Relaxed structures: C3H6N8O6

Hydrostatic pressure was applied to C3H6N8O6. The atoms and the lattice relaxed at each pressure.

C3H6N8O6 (P-1), relaxed in r2SCAN+D3(BJ) (our DFT code) (doubtful: two programs disagree under rVV10):
{"group": "P-1", "cell": {"a": 6.269, "b": 7.516, "c": 10.276, "alpha": 68.84, "beta": 87.12, "gamma": 84.83}, "sites": [["C", "2i", 0.0167, 0.1526, 0.6838], ["C", "2i", 0.2279, 0.7773, 0.4778], ["C", "2i", 0.249, 0.5056, 0.0001], ["H", "2i", 0.0149, 0.2752, 0.3641], ["H", "2i", 0.0852, 0.1099, 0.7857], ["H", "2i", 0.3585, 0.0128, 0.1823], ["H", "2i", 0.3746, 0.7888, 0.1878], ["H", "2i", 0.4199, 0.7038, 0.6433], ["H", "2i", 0.4483, 0.2275, 0.5204], ["N", "2i", 0.0308, 0.7579, 0.5341], ["N", "2i", 0.1231, 0.1983, 0.5663], ["N", "2i", 0.1999, 0.8351, 0.338], ["N", "2i", 0.2365, 0.4226, 0.1453], ["N", "2i", 0.2433, 0.7075, 0.9347], ["N", "2i", 0.266, 0.3883, 0.9178], ["N", "2i", 0.3744, 0.8729, 0.2459], ["N", "2i", 0.4141, 0.7487, 0.5383], ["O", "2i", 0.1567, 0.8069, 0.9974], ["O", "2i", 0.1666, 0.2616, 0.1989], ["O", "2i", 0.2029, 0.4578, 0.7969], ["O", "2i", 0.2926, 0.5105, 0.2171], ["O", "2i", 0.3255, 0.7742, 0.8172], ["O", "2i", 0.3454, 0.223, 0.9705]]}

C3H6N8O6 (P-1), relaxed in rVV10 (our DFT code) (doubtful: two programs disagree under rVV10):
{"group": "P-1", "cell": {"a": 6.292, "b": 7.5, "c": 10.328, "alpha": 68.84, "beta": 87.1, "gamma": 84.76}, "sites": [["C", "2i", 0.0188, 0.1544, 0.6844], ["C", "2i", 0.2267, 0.7771, 0.4776], ["C", "2i", 0.2495, 0.5061, 0.9991], ["H", "2i", 0.018, 0.2742, 0.3636], ["H", "2i", 0.0874, 0.1121, 0.7864], ["H", "2i", 0.3568, 0.0151, 0.1809], ["H", "2i", 0.3756, 0.7887, 0.1865], ["H", "2i", 0.4197, 0.7054, 0.6435], ["H", "2i", 0.4471, 0.2271, 0.5205], ["N", "2i", 0.0287, 0.7569, 0.5344], ["N", "2i", 0.1261, 0.2, 0.5666], ["N", "2i", 0.1986, 0.8343, 0.3374], ["N", "2i", 0.2368, 0.4235, 0.1449], ["N", "2i", 0.2433, 0.7104, 0.933], ["N", "2i", 0.266, 0.3866, 0.9172], ["N", "2i", 0.3746, 0.8737, 0.2449], ["N", "2i", 0.4139, 0.7494, 0.5382], ["O", "2i", 0.1545, 0.8121, 0.9957], ["O", "2i", 0.1634, 0.2607, 0.1999], ["O", "2i", 0.2026, 0.4563, 0.7949], ["O", "2i", 0.2957, 0.5125, 0.2171], ["O", "2i", 0.3271, 0.7783, 0.8143], ["O", "2i", 0.346, 0.2181, 0.971]]}

C3H6N8O6 (P-1), relaxed in HSE06+D3(BJ) (our DFT code):
{"group": "P-1", "cell": {"a": 6.376, "b": 7.645, "c": 10.331, "alpha": 68.43, "beta": 86.58, "gamma": 84.9}, "sites": [["C", "2i", 0.0154, 0.1534, 0.6821], ["C", "2i", 0.2248, 0.7773, 0.4764], ["C", "2i", 0.2494, 0.5068, 0.9993], ["H", "2i", 0.0129, 0.2784, 0.3644], ["H", "2i", 0.0833, 0.1103, 0.7831], ["H", "2i", 0.3508, 0.0139, 0.1813], ["H", "2i", 0.37, 0.7932, 0.1871], ["H", "2i", 0.4135, 0.7064, 0.64], ["H", "2i", 0.4575, 0.2257, 0.5237], ["N", "2i", 0.0317, 0.7564, 0.5337], ["N", "2i", 0.1186, 0.2005, 0.5645], ["N", "2i", 0.1971, 0.8358, 0.3377], ["N", "2i", 0.2365, 0.4272, 0.1441], ["N", "2i", 0.2441, 0.7048, 0.9318], ["N", "2i", 0.2657, 0.3897, 0.9198], ["N", "2i", 0.3663, 0.8761, 0.2445], ["N", "2i", 0.4076, 0.7493, 0.5356], ["O", "2i", 0.1611, 0.8033, 0.9926], ["O", "2i", 0.1679, 0.2701, 0.1992], ["O", "2i", 0.2036, 0.455, 0.8009], ["O", "2i", 0.291, 0.5145, 0.2129], ["O", "2i", 0.3229, 0.7689, 0.8145], ["O", "2i", 0.3432, 0.2288, 0.9731]]}

C3H6N8O6 (P-1), at 1 GPa, relaxed in r2SCAN+D3(BJ) (our DFT code) (doubtful: two programs disagree under rVV10):
{"group": "P-1", "cell": {"a": 6.17, "b": 7.268, "c": 10.223, "alpha": 69.38, "beta": 88.83, "gamma": 84.16}, "sites": [["C", "2i", 0.0106, 0.8404, 0.3187], ["C", "2i", 0.2346, 0.2543, 0.5178], ["C", "2i", 0.2487, 0.5056, 0.9994], ["H", "2i", 0.0144, 0.6384, 0.6385], ["H", "2i", 0.0784, 0.9012, 0.2163], ["H", "2i", 0.3737, 0.1999, 0.8104], ["H", "2i", 0.3871, 0.9731, 0.8079], ["H", "2i", 0.4274, 0.3482, 0.3514], ["H", "2i", 0.4365, 0.7478, 0.4853], ["N", "2i", 0.0337, 0.2903, 0.4628], ["N", "2i", 0.1206, 0.7684, 0.4355], ["N", "2i", 0.2086, 0.1709, 0.6577], ["N", "2i", 0.2336, 0.5657, 0.8545], ["N", "2i", 0.2421, 0.6488, 0.0647], ["N", "2i", 0.2685, 0.3015, 0.0815], ["N", "2i", 0.3878, 0.1175, 0.7479], ["N", "2i", 0.4228, 0.288, 0.4564], ["O", "2i", 0.1524, 0.8147, 0.0023], ["O", "2i", 0.163, 0.4532, 0.8014], ["O", "2i", 0.2068, 0.2512, 0.2032], ["O", "2i", 0.288, 0.7291, 0.7817], ["O", "2i", 0.3268, 0.599, 0.1819], ["O", "2i", 0.3493, 0.1838, 0.0278]]}

C3H6N8O6 (P-1), at 1 GPa, relaxed in rVV10 (our DFT code) (doubtful: two programs disagree under rVV10):
{"group": "P-1", "cell": {"a": 6.202, "b": 7.283, "c": 10.231, "alpha": 69.89, "beta": 88.99, "gamma": 84.26}, "sites": [["C", "2i", 0.0126, 0.8452, 0.3179], ["C", "2i", 0.2328, 0.2537, 0.5184], ["C", "2i", 0.2487, 0.5061, 0], ["H", "2i", 0.0181, 0.6356, 0.6383], ["H", "2i", 0.08, 0.9076, 0.2155], ["H", "2i", 0.372, 0.1992, 0.8126], ["H", "2i", 0.3878, 0.9711, 0.8095], ["H", "2i", 0.4257, 0.3526, 0.3518], ["H", "2i", 0.4365, 0.7484, 0.4845], ["N", "2i", 0.0311, 0.2896, 0.4629], ["N", "2i", 0.1236, 0.7719, 0.435], ["N", "2i", 0.207, 0.1675, 0.6587], ["N", "2i", 0.2348, 0.5657, 0.8544], ["N", "2i", 0.2416, 0.6503, 0.0664], ["N", "2i", 0.2677, 0.3012, 0.0817], ["N", "2i", 0.3877, 0.1159, 0.7494], ["N", "2i", 0.4214, 0.2896, 0.4571], ["O", "2i", 0.1511, 0.818, 0.0037], ["O", "2i", 0.161, 0.4528, 0.7995], ["O", "2i", 0.2037, 0.2503, 0.2043], ["O", "2i", 0.2926, 0.7295, 0.7813], ["O", "2i", 0.3264, 0.6009, 0.1854], ["O", "2i", 0.3506, 0.182, 0.0272]]}

C3H6N8O6 (P-1), at 1 GPa, relaxed in HSE06+D3(BJ) (our DFT code):
{"group": "P-1", "cell": {"a": 6.237, "b": 7.367, "c": 10.251, "alpha": 69.26, "beta": 89.29, "gamma": 84.27}, "sites": [["C", "2i", 0.0101, 0.8405, 0.3202], ["C", "2i", 0.2328, 0.2525, 0.5192], ["C", "2i", 0.249, 0.5061, 0.0004], ["H", "2i", 0.0118, 0.6435, 0.6383], ["H", "2i", 0.078, 0.9, 0.2186], ["H", "2i", 0.3649, 0.2003, 0.8123], ["H", "2i", 0.3851, 0.9768, 0.8084], ["H", "2i", 0.4235, 0.347, 0.3545], ["H", "2i", 0.4424, 0.7489, 0.4822], ["N", "2i", 0.035, 0.2871, 0.4632], ["N", "2i", 0.1171, 0.7705, 0.4373], ["N", "2i", 0.2064, 0.1711, 0.6582], ["N", "2i", 0.235, 0.5691, 0.8557], ["N", "2i", 0.2421, 0.644, 0.0677], ["N", "2i", 0.2681, 0.3043, 0.0799], ["N", "2i", 0.3808, 0.1201, 0.7497], ["N", "2i", 0.4188, 0.286, 0.4592], ["O", "2i", 0.1551, 0.8071, 0.007], ["O", "2i", 0.1656, 0.462, 0.8008], ["O", "2i", 0.2073, 0.2517, 0.1998], ["O", "2i", 0.2893, 0.7291, 0.7861], ["O", "2i", 0.3236, 0.5923, 0.1846], ["O", "2i", 0.3473, 0.1915, 0.0256]]}

C3H6N8O6 (P-1), at 2 GPa, relaxed in r2SCAN+D3(BJ) (our DFT code):
{"group": "P-1", "cell": {"a": 6.087, "b": 7.203, "c": 9.497, "alpha": 78.77, "beta": 89.5, "gamma": 81.0}, "sites": [["C", "2i", 0.0058, 0.1002, 0.6648], ["C", "2i", 0.2287, 0.2507, 0.5162], ["C", "2i", 0.2491, 0.5039, 0.9966], ["H", "2i", 0.042, 0.618, 0.6255], ["H", "2i", 0.0486, 0.9898, 0.2415], ["H", "2i", 0.4002, 0.397, 0.3632], ["H", "2i", 0.4068, 0.1429, 0.8069], ["H", "2i", 0.4159, 0.9259, 0.7736], ["H", "2i", 0.4412, 0.7399, 0.4879], ["N", "2i", 0.0193, 0.2919, 0.4664], ["N", "2i", 0.1208, 0.8032, 0.4423], ["N", "2i", 0.2229, 0.1267, 0.6425], ["N", "2i", 0.2358, 0.6566, 0.073], ["N", "2i", 0.236, 0.5429, 0.8479], ["N", "2i", 0.2739, 0.3122, 0.0722], ["N", "2i", 0.4072, 0.3186, 0.4639], ["N", "2i", 0.4144, 0.0651, 0.7278], ["O", "2i", 0.1387, 0.8147, 0.0158], ["O", "2i", 0.1728, 0.424, 0.785], ["O", "2i", 0.2056, 0.2818, 0.1957], ["O", "2i", 0.2837, 0.6957, 0.7806], ["O", "2i", 0.3245, 0.6213, 0.1936], ["O", "2i", 0.3656, 0.184, 0.0134]]}

C3H6N8O6 (P-1), at 2 GPa, relaxed in rVV10 (Quantum ESPRESSO):
{"group": "P-1", "cell": {"a": 6.107, "b": 7.17, "c": 9.535, "alpha": 79.5, "beta": 89.65, "gamma": 81.16}, "sites": [["C", "2i", 0.007, 0.1007, 0.6627], ["C", "2i", 0.2321, 0.2514, 0.5136], ["C", "2i", 0.2487, 0.5036, 0.9979], ["H", "2i", 0.0413, 0.6132, 0.6268], ["H", "2i", 0.0479, 0.9895, 0.244], ["H", "2i", 0.4048, 0.3989, 0.361], ["H", "2i", 0.4158, 0.1477, 0.8024], ["H", "2i", 0.4186, 0.9259, 0.7736], ["H", "2i", 0.435, 0.7396, 0.491], ["N", "2i", 0.0208, 0.2948, 0.4642], ["N", "2i", 0.1212, 0.801, 0.444], ["N", "2i", 0.2261, 0.1261, 0.6398], ["N", "2i", 0.2352, 0.5443, 0.8486], ["N", "2i", 0.2359, 0.6579, 0.0772], ["N", "2i", 0.2736, 0.3083, 0.0712], ["N", "2i", 0.4124, 0.3183, 0.461], ["N", "2i", 0.4203, 0.0646, 0.7252], ["O", "2i", 0.1377, 0.8189, 0.0216], ["O", "2i", 0.1697, 0.4241, 0.783], ["O", "2i", 0.203, 0.2759, 0.1954], ["O", "2i", 0.2839, 0.6999, 0.7823], ["O", "2i", 0.3265, 0.6212, 0.1989], ["O", "2i", 0.3681, 0.179, 0.0103]]}

C3H6N8O6 (P-1), at 2 GPa, relaxed in HSE06+D3(BJ) (our DFT code):
{"group": "P-1", "cell": {"a": 6.143, "b": 7.246, "c": 9.643, "alpha": 77.38, "beta": 89.62, "gamma": 81.45}, "sites": [["C", "2i", 0.0016, 0.1106, 0.6651], ["C", "2i", 0.2273, 0.2523, 0.5154], ["C", "2i", 0.2493, 0.5038, 0.998], ["H", "2i", 0.0361, 0.6218, 0.6303], ["H", "2i", 0.0556, 0.9751, 0.24], ["H", "2i", 0.3915, 0.1509, 0.8097], ["H", "2i", 0.4017, 0.39, 0.3603], ["H", "2i", 0.4082, 0.9357, 0.7762], ["H", "2i", 0.4455, 0.74, 0.4873], ["N", "2i", 0.0218, 0.2915, 0.4636], ["N", "2i", 0.1193, 0.7976, 0.4444], ["N", "2i", 0.217, 0.1359, 0.6444], ["N", "2i", 0.2357, 0.5486, 0.851], ["N", "2i", 0.2358, 0.6515, 0.0742], ["N", "2i", 0.2738, 0.3109, 0.0717], ["N", "2i", 0.4024, 0.0762, 0.7316], ["N", "2i", 0.4064, 0.3141, 0.4615], ["O", "2i", 0.1409, 0.8087, 0.0184], ["O", "2i", 0.1728, 0.4344, 0.7885], ["O", "2i", 0.2074, 0.275, 0.1926], ["O", "2i", 0.2827, 0.7014, 0.7858], ["O", "2i", 0.3216, 0.6126, 0.1929], ["O", "2i", 0.3632, 0.1883, 0.0132]]}
